Relaxed structures: Li2TaNbO6

A uniaxial stress strained Li2TaNbO6 along [0001]. Positive strain is tensile. The atoms and the rest of the lattice relaxed, so that the only stress is the imposed one.

Li2TaNbO6 (R3), +1% uniaxial strain along [0001], relaxed in PBE (VASP):
{"group": "R3", "cell": {"a": 5.175, "c": 14.1}, "sites": [["Li", "3a", 0, 0, 0.2818], ["Li", "3a", 0, 0, 0.7865], ["Nb", "3a", 0, 0, 0.0019], ["O", "9b", 0.0479, 0.7047, 0.5674], ["O", "9b", 0.0488, 0.3418, 0.0677], ["Ta", "3a", 0, 0, 0.501]]}

Li2TaNbO6 (R3), +2% uniaxial strain along [0001], relaxed in PBE (VASP):
{"group": "R3", "cell": {"a": 5.162, "c": 14.239}, "sites": [["Li", "3a", 0, 0, 0.2822], ["Li", "3a", 0, 0, 0.7874], ["Nb", "3a", 0, 0, 0.002], ["O", "9b", 0.0477, 0.7047, 0.5671], ["O", "9b", 0.0488, 0.3416, 0.0675], ["Ta", "3a", 0, 0, 0.5011]]}

Li2TaNbO6 (R3), +3% uniaxial strain along [0001], relaxed in PBE (VASP):
{"group": "R3", "cell": {"a": 5.15, "c": 14.379}, "sites": [["Li", "3a", 0, 0, 0.2825], ["Li", "3a", 0, 0, 0.7882], ["Nb", "3a", 0, 0, 0.0021], ["O", "9b", 0.0475, 0.7047, 0.5668], ["O", "9b", 0.0487, 0.3414, 0.0673], ["Ta", "3a", 0, 0, 0.5012]]}

Li2TaNbO6 (R3), +3% uniaxial strain along [0001], other dimensions held, relaxed in PBE (VASP):
{"group": "R3", "cell": {"a": 5.189, "c": 14.379}, "sites": [["Li", "3a", 0, 0, 0.2114], ["Li", "3a", 0, 0, 0.7178], ["Nb", "3a", 0, 0, 0.9976], ["O", "9b", 0.0075, 0.3853, 0.2661], ["O", "9b", 0.0089, 0.6251, 0.7666], ["Ta", "3a", 0, 0, 0.4987]]}
